Crystal record: Au2Cu3AgIn2 (C222)

Au2Cu3AgIn2 was modelled from AuAg2In (I-4m2) by replacing 75% of the Ag by Ni in an ordered pattern, then replacing Ni by Cu.

Method
The geometry is from PBEsol (our DFT code, 420 eV cutoff) under symmetry constraints. Values from the hybrid HSE06 (our DFT code), the machine-learned potential SevenNet-l3i5 and r2SCAN (our DFT code) follow a separate relaxation.

Computing times, on virtual CPUs of a shared AMD EPYC server
Method | k-points | One run
PBEsol (our DFT code) | 9×9×7 | 92 s on 1 CPU
r2SCAN (our DFT code) | 9×9×7 | 85 s on 1 CPU
HSE06 (our DFT code) | 7×7×6 | 66 s on 8 CPUs
SevenNet-l3i5 | n/a | under 1 s on 1 CPU
One run is the wall time to compute the 8-atom cell from scratch, at fixed geometry with those k-points, plus any analysis of its bands, orbitals and charges, which differs between methods.

HSE06 tends to make a metal's bands too wide and its moments too large, so a GGA is often nearer to measurement. The density of states is a broadened average over interpolated bands, and can be 20% or more from the value at the Fermi level itself.

Properties
Property | PBEsol | HSE06 | SevenNet-l3i5 | r2SCAN
Formation energy (eV/atom) | −0.053 | −0.108 | −0.051 | −0.052
Volume per atom (Å³) | 15.80 | 16.47 | 16.77 | 16.15
Bulk modulus (GPa) | n/a | n/a | 107 | n/a
Density of states at E_F (states/eV per atom) | 0.32 | 0.27 | n/a | 0.31
Highest phonon at Γ (cm⁻¹) | 188 | n/a | 163 | 181

It has no band gap in PBEsol. It has none in HSE06 either. With 11×11×9 k-points in place of 9×9×7, PBEsol gives a density of states at E_F of 0.29 states/eV per atom. VdW-DF2 in the program VASP disagrees on the volume per atom, giving 19.02 Å³.

Stability
At 0 K, PBEsol finds almost no stiffness against one strain.

Structure
data_Au2Cu3AgIn2
_symmetry_space_group_name_H-M 'C222'
_symmetry_Int_Tables_number 21
_cell_length_a 5.612
_cell_length_b 7.99
_cell_length_c 5.637
_cell_angle_alpha 90
_cell_angle_beta 90
_cell_angle_gamma 90
loop_
_atom_site_label
_atom_site_fract_x
_atom_site_fract_y
_atom_site_fract_z
Cu1 0 0 0
Ag1 0 0.5 0.5
Cu2 0.25 0.75 0.2464
In1 0.25 0.25 0.2407
Au1 0 0.5 0
Au2 0 0 0.5